Relaxed structures: Cu2ZnGeS4

In Cu2ZnGeS4, one Ge atom in 4 was replaced by Co or Au. All runs used one cell of 32 atoms, in which the atoms and the lattice relaxed.

Co substituting for Ge in Cu2ZnGeS4 (I-42m), 1 in 4, spin-polarized, relaxed in r2SCAN:
{"group": "I-4m2", "cell": {"a": 7.452, "c": 21.197}, "sites": [["Co", "2a", 0, 0, 0], ["Cu", "16j", 0.2458, 0.2524, 0.1232], ["Ge", "2b", 0, 0, 0.5], ["Ge", "2c", 0, 0.5, 0.25], ["Ge", "2d", 0, 0.5, 0.75], ["S", "8i", 0, 0.2399, 0.0622], ["S", "8i", 0, 0.2438, 0.5631], ["S", "8i", 0, 0.2564, 0.3132], ["S", "8i", 0, 0.2587, 0.8146], ["Zn", "4e", 0, 0, 0.2484], ["Zn", "4f", 0, 0.5, 0.0048]]}

Co substituting for Ge in Cu2ZnGeS4 (I-42m), 1 in 4, spin-polarized, relaxed in PBEsol:
{"group": "I-4m2", "cell": {"a": 7.406, "c": 20.91}, "sites": [["Co", "2a", 0, 0, 0], ["Cu", "16j", 0.2447, 0.2512, 0.123], ["Ge", "2b", 0, 0, 0.5], ["Ge", "2c", 0, 0.5, 0.25], ["Ge", "2d", 0, 0.5, 0.75], ["S", "8i", 0, 0.2354, 0.061], ["S", "8i", 0, 0.2461, 0.5639], ["S", "8i", 0, 0.2554, 0.8153], ["S", "8i", 0, 0.2561, 0.3152], ["Zn", "4e", 0, 0, 0.2498], ["Zn", "4f", 0, 0.5, 0.0046]]}

Au substituting for Ge in Cu2ZnGeS4 (I-42m), 1 in 4, relaxed in r2SCAN:
{"group": "I-4m2", "cell": {"a": 7.523, "c": 21.138}, "sites": [["Au", "2a", 0, 0, 0], ["Cu", "16j", 0.2441, 0.2517, 0.3752], ["Ge", "2b", 0, 0, 0.5], ["Ge", "2c", 0, 0.5, 0.25], ["Ge", "2d", 0, 0.5, 0.75], ["S", "8i", 0, 0.2425, 0.5632], ["S", "8i", 0, 0.2531, 0.3112], ["S", "8i", 0, 0.2573, 0.0673], ["S", "8i", 0, 0.2611, 0.8157], ["Zn", "4e", 0, 0, 0.2454], ["Zn", "4f", 0, 0.5, 0.0034]]}

Au substituting for Ge in Cu2ZnGeS4 (I-42m), 1 in 4, relaxed in PBEsol:
{"group": "I-4m2", "cell": {"a": 7.477, "c": 20.957}, "sites": [["Au", "2a", 0, 0, 0], ["Cu", "16j", 0.2448, 0.2507, 0.375], ["Ge", "2b", 0, 0, 0.5], ["Ge", "2c", 0, 0.5, 0.25], ["Ge", "2d", 0, 0.5, 0.75], ["S", "8i", 0, 0.2449, 0.564], ["S", "8i", 0, 0.2512, 0.3123], ["S", "8i", 0, 0.2563, 0.0676], ["S", "8i", 0, 0.2589, 0.8167], ["Zn", "4e", 0, 0, 0.2457], ["Zn", "4f", 0, 0.5, 0.0035]]}
